Relaxed structures: Ca3Mg

In Ca3Mg, every Mg atom was replaced by Zn, Cd or Sn. Each began in the structure of Ca3Mg, and the atoms and the lattice relaxed within its symmetry.

Ca3Mg (Pm-3m), relaxed in r2SCAN (our DFT code):
{"group": "Pm-3m", "cell": {"a": 5.283}, "sites": [["Ca", "3c", 0, 0.5, 0.5], ["Mg", "1a", 0, 0, 0]]}

Ca3Mg (Pm-3m), relaxed in PBEsol+D3(BJ) (GPAW):
{"group": "Pm-3m", "cell": {"a": 5.107}, "sites": [["Ca", "3c", 0, 0.5, 0.5], ["Mg", "1a", 0, 0, 0]]}

Ca3Mg (Pm-3m), relaxed in r2SCAN+SOC (our DFT code):
{"group": "Pm-3m", "cell": {"a": 5.284}, "sites": [["Ca", "3c", 0, 0.5, 0.5], ["Mg", "1a", 0, 0, 0]]}

Ca3Mg (Pm-3m), relaxed in HISS (our DFT code):
{"group": "Pm-3m", "cell": {"a": 5.349}, "sites": [["Ca", "3c", 0, 0.5, 0.5], ["Mg", "1a", 0, 0, 0]]}

Ca3Mg (Pm-3m), relaxed in HSE06 (our DFT code):
{"group": "Pm-3m", "cell": {"a": 5.322}, "sites": [["Ca", "3c", 0, 0.5, 0.5], ["Mg", "1a", 0, 0, 0]]}

Ca3Zn (Pm-3m), unstable to distortion according to a learned potential, relaxed in r2SCAN (our DFT code):
{"group": "Pm-3m", "cell": {"a": 5.062}, "sites": [["Ca", "3c", 0, 0.5, 0.5], ["Zn", "1a", 0, 0, 0]]}

Ca3Zn (Pm-3m), unstable to distortion according to a learned potential, relaxed in PBEsol+D3(BJ) (GPAW):
{"group": "Pm-3m", "cell": {"a": 4.88}, "sites": [["Ca", "3c", 0, 0.5, 0.5], ["Zn", "1a", 0, 0, 0]]}

Ca3Zn (Pm-3m), unstable to distortion according to a learned potential, relaxed in r2SCAN+SOC (our DFT code):
{"group": "Pm-3m", "cell": {"a": 5.063}, "sites": [["Ca", "3c", 0, 0.5, 0.5], ["Zn", "1a", 0, 0, 0]]}

Ca3Zn (Pm-3m), unstable to distortion according to a learned potential, relaxed in HISS (our DFT code):
{"group": "Pm-3m", "cell": {"a": 5.161}, "sites": [["Ca", "3c", 0, 0.5, 0.5], ["Zn", "1a", 0, 0, 0]]}

Ca3Zn (Pm-3m), unstable to distortion according to a learned potential, relaxed in HSE06 (our DFT code):
{"group": "Pm-3m", "cell": {"a": 5.142}, "sites": [["Ca", "3c", 0, 0.5, 0.5], ["Zn", "1a", 0, 0, 0]]}

Ca3Cd (Pm-3m), unstable to distortion according to a learned potential, relaxed in r2SCAN (our DFT code):
{"group": "Pm-3m", "cell": {"a": 5.15}, "sites": [["Ca", "3c", 0, 0.5, 0.5], ["Cd", "1a", 0, 0, 0]]}

Ca3Cd (Pm-3m), unstable to distortion according to a learned potential, relaxed in PBEsol (our DFT code):
{"group": "Pm-3m", "cell": {"a": 5.069}, "sites": [["Ca", "3c", 0, 0.5, 0.5], ["Cd", "1a", 0, 0, 0]]}

Ca3Cd (Pm-3m), unstable to distortion according to a learned potential, relaxed in PBEsol+D3(BJ) (GPAW):
{"group": "Pm-3m", "cell": {"a": 4.955}, "sites": [["Ca", "3c", 0, 0.5, 0.5], ["Cd", "1a", 0, 0, 0]]}

Ca3Cd (Pm-3m), unstable to distortion according to a learned potential, relaxed in r2SCAN+SOC (our DFT code):
{"group": "Pm-3m", "cell": {"a": 5.148}, "sites": [["Ca", "3c", 0, 0.5, 0.5], ["Cd", "1a", 0, 0, 0]]}

Ca3Cd (Pm-3m), unstable to distortion according to a learned potential, relaxed in HISS (our DFT code):
{"group": "Pm-3m", "cell": {"a": 5.227}, "sites": [["Ca", "3c", 0, 0.5, 0.5], ["Cd", "1a", 0, 0, 0]]}

Ca3Cd (Pm-3m), unstable to distortion according to a learned potential, relaxed in HSE06 (our DFT code):
{"group": "Pm-3m", "cell": {"a": 5.208}, "sites": [["Ca", "3c", 0, 0.5, 0.5], ["Cd", "1a", 0, 0, 0]]}

Ca3Sn (Pm-3m), unstable to distortion according to a learned potential, relaxed in r2SCAN (our DFT code):
{"group": "Pm-3m", "cell": {"a": 5.0}, "sites": [["Ca", "3c", 0, 0.5, 0.5], ["Sn", "1a", 0, 0, 0]]}

Ca3Sn (Pm-3m), unstable to distortion according to a learned potential, relaxed in PBEsol (our DFT code):
{"group": "Pm-3m", "cell": {"a": 4.944}, "sites": [["Ca", "3c", 0, 0.5, 0.5], ["Sn", "1a", 0, 0, 0]]}

Ca3Sn (Pm-3m), unstable to distortion according to a learned potential, relaxed in PBEsol+D3(BJ) (GPAW):
{"group": "Pm-3m", "cell": {"a": 4.853}, "sites": [["Ca", "3c", 0, 0.5, 0.5], ["Sn", "1a", 0, 0, 0]]}

Ca3Sn (Pm-3m), unstable to distortion according to a learned potential, relaxed in r2SCAN+SOC (our DFT code):
{"group": "Pm-3m", "cell": {"a": 4.997}, "sites": [["Ca", "3c", 0, 0.5, 0.5], ["Sn", "1a", 0, 0, 0]]}

Ca3Sn (Pm-3m), unstable to distortion according to a learned potential, relaxed in HISS (our DFT code):
{"group": "Pm-3m", "cell": {"a": 5.027}, "sites": [["Ca", "3c", 0, 0.5, 0.5], ["Sn", "1a", 0, 0, 0]]}

Ca3Sn (Pm-3m), unstable to distortion according to a learned potential, relaxed in HSE06 (our DFT code):
{"group": "Pm-3m", "cell": {"a": 5.023}, "sites": [["Ca", "3c", 0, 0.5, 0.5], ["Sn", "1a", 0, 0, 0]]}

Ca3Zn (Pm-3m), held on the lattice of Ca3Mg, relaxed in r2SCAN (our DFT code):
{"group": "Pm-3m", "cell": {"a": 5.284}, "sites": [["Ca", "3c", 0, 0.5, 0.5], ["Zn", "1a", 0, 0, 0]]}

Ca3Zn (Pm-3m), held on the lattice of Ca3Mg, relaxed in PBEsol (our DFT code):
{"group": "Pm-3m", "cell": {"a": 5.205}, "sites": [["Ca", "3c", 0, 0.5, 0.5], ["Zn", "1a", 0, 0, 0]]}

Ca3Zn (Pm-3m), held on the lattice of Ca3Mg, relaxed in PBEsol+D3(BJ) (GPAW):
{"group": "Pm-3m", "cell": {"a": 5.107}, "sites": [["Ca", "3c", 0, 0.5, 0.5], ["Zn", "1a", 0, 0, 0]]}

Ca3Zn (Pm-3m), held on the lattice of Ca3Mg, relaxed in r2SCAN+SOC (our DFT code):
{"group": "Pm-3m", "cell": {"a": 5.284}, "sites": [["Ca", "3c", 0, 0.5, 0.5], ["Zn", "1a", 0, 0, 0]]}

Ca3Zn (Pm-3m), held on the lattice of Ca3Mg, relaxed in HISS (our DFT code):
{"group": "Pm-3m", "cell": {"a": 5.349}, "sites": [["Ca", "3c", 0, 0.5, 0.5], ["Zn", "1a", 0, 0, 0]]}

Ca3Zn (Pm-3m), held on the lattice of Ca3Mg, relaxed in HSE06 (our DFT code):
{"group": "Pm-3m", "cell": {"a": 5.322}, "sites": [["Ca", "3c", 0, 0.5, 0.5], ["Zn", "1a", 0, 0, 0]]}
